Relaxed structures: TiPtSSe3

In TiPtSSe3, every Pt atom was replaced by Zr, Hf, W or Re. Each began in the structure of TiPtSSe3, and the atoms and the lattice relaxed within its symmetry.

TiPtSSe3 (P3m1), relaxed in r2SCAN+rVV10 (our DFT code):
{"group": "P3m1", "cell": {"a": 3.591, "c": 11.416}, "sites": [["Pt", "1b", "1/3", "2/3", 0.4921], ["S", "1a", 0, 0, 0.3846], ["Se", "1a", 0, 0, 0.8723], ["Se", "1c", "2/3", "1/3", 0.1356], ["Se", "1c", "2/3", "1/3", 0.6109], ["Ti", "1b", "1/3", "2/3", 0.0045]]}

TiPtSSe3 (P3m1), relaxed in rVV10 (our DFT code):
{"group": "P3m1", "cell": {"a": 3.656, "c": 11.255}, "sites": [["Pt", "1b", "1/3", "2/3", 0.4922], ["S", "1a", 0, 0, 0.3813], ["Se", "1a", 0, 0, 0.8685], ["Se", "1c", "2/3", "1/3", 0.1385], ["Se", "1c", "2/3", "1/3", 0.6154], ["Ti", "1b", "1/3", "2/3", 0.0041]]}

TiPtSSe3 (P3m1), relaxed in BEEF-vdW (VASP) (doubtful: it relaxed to a cell whose proportions differ from the given one's by over 8%):
{"group": "P3m1", "cell": {"a": 3.627, "c": 12.483}, "sites": [["Pt", "1b", "1/3", "2/3", 0.493], ["S", "1a", 0, 0, 0.3933], ["Se", "1a", 0, 0, 0.8813], ["Se", "1c", "2/3", "1/3", 0.125], ["Se", "1c", "2/3", "1/3", 0.6038], ["Ti", "1b", "1/3", "2/3", 0.0036]]}

TiZrSSe3 (P3m1), relaxed in r2SCAN+rVV10 (our DFT code):
{"group": "P3m1", "cell": {"a": 3.646, "c": 12.091}, "sites": [["S", "1a", 0, 0, 0.3733], ["Se", "1a", 0, 0, 0.8798], ["Se", "1c", "2/3", "1/3", 0.1245], ["Se", "1c", "2/3", "1/3", 0.6285], ["Ti", "1b", "1/3", "2/3", 0.0021], ["Zr", "1b", "1/3", "2/3", 0.4917]]}

TiZrSSe3 (P3m1), relaxed in rVV10 (our DFT code):
{"group": "P3m1", "cell": {"a": 3.678, "c": 12.081}, "sites": [["S", "1a", 0, 0, 0.3714], ["Se", "1a", 0, 0, 0.8773], ["Se", "1c", "2/3", "1/3", 0.1273], ["Se", "1c", "2/3", "1/3", 0.6307], ["Ti", "1b", "1/3", "2/3", 0.0023], ["Zr", "1b", "1/3", "2/3", 0.4909]]}

TiZrSSe3 (P3m1), relaxed in BEEF-vdW (VASP):
{"group": "P3m1", "cell": {"a": 3.67, "c": 13.01}, "sites": [["S", "1a", 0, 0, 0.382], ["Se", "1a", 0, 0, 0.8862], ["Se", "1c", "2/3", "1/3", 0.1173], ["Se", "1c", "2/3", "1/3", 0.6209], ["Ti", "1b", "1/3", "2/3", 0.0016], ["Zr", "1b", "1/3", "2/3", 0.492]]}

TiHfSSe3 (P3m1), relaxed in r2SCAN+rVV10 (our DFT code):
{"group": "P3m1", "cell": {"a": 3.624, "c": 12.133}, "sites": [["Hf", "1b", "1/3", "2/3", 0.4919], ["S", "1a", 0, 0, 0.375], ["Se", "1a", 0, 0, 0.8795], ["Se", "1c", "2/3", "1/3", 0.1249], ["Se", "1c", "2/3", "1/3", 0.6265], ["Ti", "1b", "1/3", "2/3", 0.0021]]}

TiHfSSe3 (P3m1), relaxed in rVV10 (our DFT code):
{"group": "P3m1", "cell": {"a": 3.661, "c": 12.125}, "sites": [["Hf", "1b", "1/3", "2/3", 0.4912], ["S", "1a", 0, 0, 0.3731], ["Se", "1a", 0, 0, 0.8772], ["Se", "1c", "2/3", "1/3", 0.1274], ["Se", "1c", "2/3", "1/3", 0.6288], ["Ti", "1b", "1/3", "2/3", 0.0023]]}

TiHfSSe3 (P3m1), relaxed in BEEF-vdW (VASP):
{"group": "P3m1", "cell": {"a": 3.65, "c": 13.058}, "sites": [["Hf", "1b", "1/3", "2/3", 0.4921], ["S", "1a", 0, 0, 0.3834], ["Se", "1a", 0, 0, 0.8862], ["Se", "1c", "2/3", "1/3", 0.1177], ["Se", "1c", "2/3", "1/3", 0.6188], ["Ti", "1b", "1/3", "2/3", 0.0018]]}

TiWSSe3 (P3m1), unstable to distortion according to a learned potential, relaxed in r2SCAN+rVV10 (our DFT code):
{"group": "P3m1", "cell": {"a": 3.411, "c": 12.207}, "sites": [["S", "1a", 0, 0, 0.3733], ["Se", "1a", 0, 0, 0.875], ["Se", "1c", "2/3", "1/3", 0.1333], ["Se", "1c", "2/3", "1/3", 0.6243], ["Ti", "1b", "1/3", "2/3", 0.0043], ["W", "1b", "1/3", "2/3", 0.4898]]}

TiWSSe3 (P3m1), unstable to distortion according to a learned potential, relaxed in rVV10 (our DFT code):
{"group": "P3m1", "cell": {"a": 3.454, "c": 12.249}, "sites": [["S", "1a", 0, 0, 0.3716], ["Se", "1a", 0, 0, 0.8731], ["Se", "1c", "2/3", "1/3", 0.135], ["Se", "1c", "2/3", "1/3", 0.6267], ["Ti", "1b", "1/3", "2/3", 0.0042], ["W", "1b", "1/3", "2/3", 0.4895]]}

TiWSSe3 (P3m1), unstable to distortion according to a learned potential, relaxed in BEEF-vdW (VASP):
{"group": "P3m1", "cell": {"a": 3.425, "c": 13.034}, "sites": [["S", "1a", 0, 0, 0.3812], ["Se", "1a", 0, 0, 0.879], ["Se", "1c", "2/3", "1/3", 0.1253], ["Se", "1c", "2/3", "1/3", 0.6205], ["Ti", "1b", "1/3", "2/3", 0.0023], ["W", "1b", "1/3", "2/3", 0.4918]]}

TiReSSe3 (P3m1), spin-polarized, unstable to distortion according to a learned potential, relaxed in r2SCAN+rVV10 (our DFT code):
{"group": "P3m1", "cell": {"a": 3.475, "c": 11.809}, "sites": [["Re", "1b", "1/3", "2/3", 0.4877], ["S", "1a", 0, 0, 0.3785], ["Se", "1a", 0, 0, 0.8735], ["Se", "1c", "2/3", "1/3", 0.1357], ["Se", "1c", "2/3", "1/3", 0.62], ["Ti", "1b", "1/3", "2/3", 0.0045]]}

TiReSSe3 (P3m1), spin-polarized, unstable to distortion according to a learned potential, relaxed in rVV10 (our DFT code):
{"group": "P3m1", "cell": {"a": 3.522, "c": 11.835}, "sites": [["Re", "1b", "1/3", "2/3", 0.488], ["S", "1a", 0, 0, 0.3772], ["Se", "1a", 0, 0, 0.8709], ["Se", "1c", "2/3", "1/3", 0.1369], ["Se", "1c", "2/3", "1/3", 0.6231], ["Ti", "1b", "1/3", "2/3", 0.0039]]}

TiReSSe3 (P3m1), spin-polarized, unstable to distortion according to a learned potential, relaxed in BEEF-vdW (VASP):
{"group": "P3m1", "cell": {"a": 3.494, "c": 12.508}, "sites": [["Re", "1b", "1/3", "2/3", 0.4886], ["S", "1a", 0, 0, 0.3838], ["Se", "1a", 0, 0, 0.8778], ["Se", "1c", "2/3", "1/3", 0.1297], ["Se", "1c", "2/3", "1/3", 0.6163], ["Ti", "1b", "1/3", "2/3", 0.0038]]}

TiZrSSe3 (P3m1), held on the lattice of TiPtSSe3, relaxed in r2SCAN+rVV10 (our DFT code):
{"group": "P3m1", "cell": {"a": 3.591, "c": 11.417}, "sites": [["S", "1a", 0, 0, 0.365], ["Se", "1a", 0, 0, 0.8726], ["Se", "1c", "2/3", "1/3", 0.1317], ["Se", "1c", "2/3", "1/3", 0.6368], ["Ti", "1b", "1/3", "2/3", 0.0023], ["Zr", "1b", "1/3", "2/3", 0.4916]]}

TiZrSSe3 (P3m1), held on the lattice of TiPtSSe3, relaxed in rVV10 (our DFT code):
{"group": "P3m1", "cell": {"a": 3.656, "c": 11.256}, "sites": [["S", "1a", 0, 0, 0.3633], ["Se", "1a", 0, 0, 0.8705], ["Se", "1c", "2/3", "1/3", 0.1341], ["Se", "1c", "2/3", "1/3", 0.639], ["Ti", "1b", "1/3", "2/3", 0.0025], ["Zr", "1b", "1/3", "2/3", 0.4907]]}

TiZrSSe3 (P3m1), held on the lattice of TiPtSSe3, relaxed in BEEF-vdW (VASP) (doubtful: it relaxed to a cell whose proportions differ from the given one's by over 8%):
{"group": "P3m1", "cell": {"a": 3.627, "c": 12.475}, "sites": [["S", "1a", 0, 0, 0.3756], ["Se", "1a", 0, 0, 0.8802], ["Se", "1c", "2/3", "1/3", 0.1232], ["Se", "1c", "2/3", "1/3", 0.6274], ["Ti", "1b", "1/3", "2/3", 0.0017], ["Zr", "1b", "1/3", "2/3", 0.4918]]}
